Computed properties of CuScBr4 (C2/m)

CuScBr4 was derived from CuGaBr4 (C2/m; itself made from CdCl2 by substitution) by replacing Ga by Sc.

How was it computed?
We optimised the atoms and lattice with plane-wave PBE+D3(BJ) in VASP, keeping the symmetry. For comparison we relaxed it with the machine-learned potential MACE-MPA-0+D3(BJ).

Computing times, on virtual CPUs of a shared server
Method | k-points | One run
PBE+D3(BJ) (VASP) | 7×7×4 | 3.3 min on 1 CPU
MACE-MPA-0+D3(BJ) | n/a | under 1 s on 1 CPU
One run is the wall time to compute the 6-atom cell from scratch, at fixed geometry with those k-points, plus any analysis of its bands, orbitals and charges, which differs between methods.

A machine-learned potential finds that this structure, once disturbed, distorts and gains at least 25 meV per atom. The formation energy's elemental references include the Br2 molecule.

Where are the atoms?
Monoclinic, C2/m (No. 12), with a = 12.652 Å, b = 3.789 Å, c = 6.570 Å, β = 97.5°
Cu 2a (0, 0, 0)
Sc 2d (0, 1/2, 1/2)
Br 4i (0.1285, 0, 0.384), 4i (0.3862, 0, 0.134)

Sc has 6 Br at 2.64 to 2.67 Å; Cu has 6 Br at 2.60 to 2.82 Å.

What does the calculation predict?
Method | Band gap (eV) | Formation energy (eV/atom) | Volume per atom (Å³) | Harmonic-mean hole mass (m_e)
PBE+D3(BJ) | 0.34 | −1.367 | 26.03 | 1.39
MACE-MPA-0+D3(BJ) | n/a | −1.442 | 26.23 | n/a

In PBE+D3(BJ) the gap is nearly direct; the valence edge is mainly Cu d and Br p; the conduction edge is mainly Sc d.

What is known of its stability?
At 0 K, MACE-MPA-0+D3(BJ) finds it unstable against strain.